Computed properties of Co4HfNbSi4 (Cmmm)

This crystal was derived from Co4HfZrSi4 (Cmmm; itself made from Co2ZrSi2 by substitution) by replacing Zr by Nb.

Method
PBE: plane-wave DFT (VASP), gave the structure
PET-OMat-S: machine-learned potential, relaxed for itself

Computing times, on virtual CPUs of a shared server
Method | k-points | One run
PBE (VASP) | 7×7×6 | 3.1 min on 1 CPU
PET-OMat-S | n/a | under 1 s on 1 CPU
One run is the wall time to compute the 10-atom cell from scratch, at fixed geometry with those k-points, plus any analysis of its bands, orbitals and charges, which differs between methods.

The density of states is a broadened average over interpolated bands, and can be 20% or more from the value at the Fermi level itself. The properties listed below are for a state with no moment on Co.

Structure
The crystal is orthorhombic (Cmmm). Its primitive cell in JSON:
{"lattice_angstrom": [[2.6006, -4.8403, 0.0], [2.6006, 4.8403, 0.0], [0.0, 0.0, 5.2021]], "species": ["Si", "Si", "Si", "Si", "Co", "Co", "Co", "Co", "Nb", "Hf"], "fractional": [[0.6204, 0.3796, 0.0], [0.3796, 0.6204, 0.0], [0.1195, 0.8805, 0.5], [0.8805, 0.1195, 0.5], [0.0, 0.5, 0.7485], [0.0, 0.5, 0.2515], [0.5, 0.0, 0.2515], [0.5, 0.0, 0.7485], [0.5, 0.5, 0.5], [0.0, 0.0, 0.0]]}

Properties
Formation energy (eV/atom): PBE gives −0.659, PET-OMat-S gives −0.656
Volume per atom (Å³): PBE gives 13.10, PET-OMat-S gives 13.12
Bulk modulus (GPa): PET-OMat-S gives 192
Density of states at E_F (states/eV per atom): PBE gives 0.50

It has no band gap in PBE, and the states at the Fermi level are mainly Co d.

Stability
At 0 K, PET-OMat-S finds no imaginary vibration in a supercell of 80 atoms.